Relaxed structures: FeAlF6

One point defect at a time was put into FeAlF6: Al vacancy; Fe-on-Al antisite. The perfect cell has 32 atoms. Its lattice was held, and the atoms relaxed.

FeAlF6 (R-3), spin-polarized, relaxed in HSE06:
{"group": "R-3", "cell": {"a": 5.16, "c": 12.928}, "sites": [["Al", "3b", 0, 0, 0.5], ["F", "18f", 0.0118, 0.4408, 0.2472], ["Fe", "3a", 0, 0, 0]]}

FeAlF6 (R-3), spin-polarized, relaxed in PBEsol:
{"group": "R-3", "cell": {"a": 5.076, "c": 12.959}, "sites": [["Al", "3b", 0, 0, 0.5], ["F", "18f", 0.0118, 0.4189, 0.2473], ["Fe", "3a", 0, 0, 0]]}

FeAlF6 (R-3), spin-polarized, relaxed in r2SCAN:
{"group": "R-3", "cell": {"a": 4.99, "c": 12.961}, "sites": [["Al", "3b", 0, 0, 0.5], ["F", "18f", 0.0126, 0.4056, 0.2471], ["Fe", "3a", 0, 0, 0]]}

A neutral Al vacancy in FeAlF6 (R-3), 32-atom cell, spin-polarized, relaxed in HSE06:
{"group": "R-3", "cell": {"a": 10.32, "c": 12.928}, "sites": [["Al", "9d", 0, 0.5, 0.5], ["F", "18f", 0.0002, 0.2838, 0.7566], ["F", "18f", 0.0083, 0.7885, 0.7489], ["F", "18f", 0.0562, 0.8723, 0.4078], ["F", "18f", 0.0589, 0.1734, 0.9142], ["Fe", "3a", 0, 0, 0], ["Fe", "9e", 0, 0.5, 0]]}

A neutral Al vacancy in FeAlF6 (R-3), 32-atom cell, spin-polarized, relaxed in PBEsol:
{"group": "R-3", "cell": {"a": 10.153, "c": 12.959}, "sites": [["Al", "9d", 0, 0.5, 0.5], ["F", "18f", 0.0012, 0.2956, 0.756], ["F", "18f", 0.0078, 0.7996, 0.7499], ["F", "18f", 0.0464, 0.1734, 0.9144], ["F", "18f", 0.0472, 0.8642, 0.4079], ["Fe", "3a", 0, 0, 0], ["Fe", "9e", 0, 0.5, 0]]}

A neutral Al vacancy in FeAlF6 (R-3), 32-atom cell, spin-polarized, relaxed in r2SCAN:
{"group": "R-3", "cell": {"a": 9.979, "c": 12.961}, "sites": [["Al", "9d", 0, 0.5, 0.5], ["F", "18f", 0.0023, 0.3022, 0.7552], ["F", "18f", 0.007, 0.8052, 0.751], ["F", "18f", 0.0393, 0.1737, 0.9141], ["F", "18f", 0.0414, 0.8592, 0.4079], ["Fe", "3a", 0, 0, 0], ["Fe", "9e", 0, 0.5, 0]]}

A neutral Fe-on-Al antisite in FeAlF6 (R-3), 32-atom cell, spin-polarized, relaxed in HSE06:
{"group": "R-3", "cell": {"a": 10.32, "c": 12.928}, "sites": [["Al", "9d", 0, 0.5, 0.5], ["F", "18f", 0.001, 0.7141, 0.2405], ["F", "18f", 0.0111, 0.7922, 0.748], ["F", "18f", 0.031, 0.8657, 0.415], ["F", "18f", 0.0586, 0.1736, 0.9148], ["Fe", "3a", 0, 0, 0], ["Fe", "3b", 0, 0, 0.5], ["Fe", "9e", 0, 0.5, 0]]}

A neutral Fe-on-Al antisite in FeAlF6 (R-3), 32-atom cell, spin-polarized, relaxed in PBEsol:
{"group": "R-3", "cell": {"a": 10.153, "c": 12.959}, "sites": [["Al", "9d", 0, 0.5, 0.5], ["F", "18f", 0.0004, 0.2967, 0.7579], ["F", "18f", 0.0096, 0.8015, 0.7495], ["F", "18f", 0.0217, 0.8566, 0.4149], ["F", "18f", 0.0461, 0.1736, 0.9148], ["Fe", "3a", 0, 0, 0], ["Fe", "3b", 0, 0, 0.5], ["Fe", "9e", 0, 0.5, 0]]}

A neutral Fe-on-Al antisite in FeAlF6 (R-3), 32-atom cell, spin-polarized, relaxed in r2SCAN:
{"group": "R-3", "cell": {"a": 9.979, "c": 12.961}, "sites": [["Al", "9d", 0, 0.5, 0.5], ["F", "18f", 0.0016, 0.3035, 0.7571], ["F", "18f", 0.009, 0.8073, 0.7507], ["F", "18f", 0.0159, 0.8511, 0.4149], ["F", "18f", 0.0389, 0.174, 0.9146], ["Fe", "3a", 0, 0, 0], ["Fe", "3b", 0, 0, 0.5], ["Fe", "9e", 0, 0.5, 0]]}
